Relaxed structures: Ga2Si2O7

In Ga2Si2O7 at 6 GPa, every Ga atom was replaced by Sc or Y. Each began in the structure of Ga2Si2O7, and the atoms and the lattice relaxed at 6 GPa within its symmetry.

Ga2Si2O7 (Fd-3m), at 6 GPa, relaxed in rSCAN (VASP):
{"group": "Fd-3m", "origin": 2, "cell": {"a": 9.041}, "sites": [["Ga", "16c", 0, 0, 0], ["O", "8a", 0.125, 0.125, 0.125], ["O", "48f", 0.0768, 0.375, 0.875], ["Si", "16d", 0, 0, 0.5]]}

Sc2Si2O7 (Fd-3m), at 6 GPa, relaxed in rSCAN (VASP):
{"group": "Fd-3m", "origin": 2, "cell": {"a": 9.218}, "sites": [["O", "8a", 0.125, 0.125, 0.125], ["O", "48f", 0.074, 0.375, 0.875], ["Sc", "16c", 0, 0, 0], ["Si", "16d", 0, 0, 0.5]]}

Y2Si2O7 (Fd-3m), at 6 GPa, relaxed in PBEsol (VASP):
{"group": "Fd-3m", "origin": 2, "cell": {"a": 9.525}, "sites": [["O", "8a", 0.125, 0.125, 0.125], ["O", "48f", 0.0705, 0.375, 0.875], ["Si", "16d", 0, 0, 0.5], ["Y", "16c", 0, 0, 0]]}

Y2Si2O7 (Fd-3m), at 6 GPa, relaxed in rSCAN (VASP):
{"group": "Fd-3m", "origin": 2, "cell": {"a": 9.53}, "sites": [["O", "8a", 0.125, 0.125, 0.125], ["O", "48f", 0.0695, 0.375, 0.875], ["Si", "16d", 0, 0, 0.5], ["Y", "16c", 0, 0, 0]]}
